Computed properties of Mo3Co8Al (R3m)

This crystal was built from Nb3Co8Al (R3m) by replacing Nb by Mo.

Method
The DFT code relaxed the cell in PBE, with the DFT code's soft PAW datasets, plane waves to 420 eV, Gaussian smearing of 0.1 eV. A copy was also relaxed with the machine-learned potential PET-OMat-S.

Computing times, on virtual CPUs of a shared Intel Xeon (Granite Rapids) server
Method | k-points | One run
PBE | 8×8×8 | 87 s on 16 CPUs
PET-OMat-S | n/a | under 1 s on 1 CPU
One run is the wall time to compute the 12-atom cell from scratch, at fixed geometry with those k-points, plus any analysis of its bands, orbitals and charges, which differs between methods.

A machine-learned potential finds that this structure, once disturbed, distorts and gains at least 5 meV per atom. The density of states is a broadened average over interpolated bands, and can be 20% or more from the value at the Fermi level itself. The spins were started parallel, and another order may lie lower.

Structure
The crystal is trigonal (R3m). Its primitive cell in fractional coordinates:
a, b, c = 4.677, 4.677, 8.099 Å; α, β, γ = 106.78°, 106.78°, 60°
Al 0.125 0.125 0.375
Co 0.5627 0.0632 0.1887
Co 0.0628 0.5606 0.6862
Co 0.0632 0.5627 0.1887
Co 0.5606 0.0628 0.6862
Co 0.8119 0.8119 0.4356
Co 0.3127 0.3127 0.9381
Co 0.5627 0.5627 0.1887
Co 0.0628 0.0628 0.6862
Mo 0.6256 0.6256 0.8767
Mo 0.9954 0.9954 0.9863
Mo 0.5045 0.5045 0.5135

Stability
At 0 K, PET-OMat-S finds it unstable, with imaginary vibration at the zone centre (down to 47i cm⁻¹).

Properties
Formation energy (eV/atom): PBE gives −0.017, PET-OMat-S gives −0.022
Spin moment per atom (μB): PBE gives 0.45
Volume per atom (Å³): PBE gives 12.05, PET-OMat-S gives 11.93
Density of states within 0.4 eV of E_F (states/eV per atom): PBE gives 1.46

It has no band gap in PBE, and the states at the Fermi level are mainly Co d.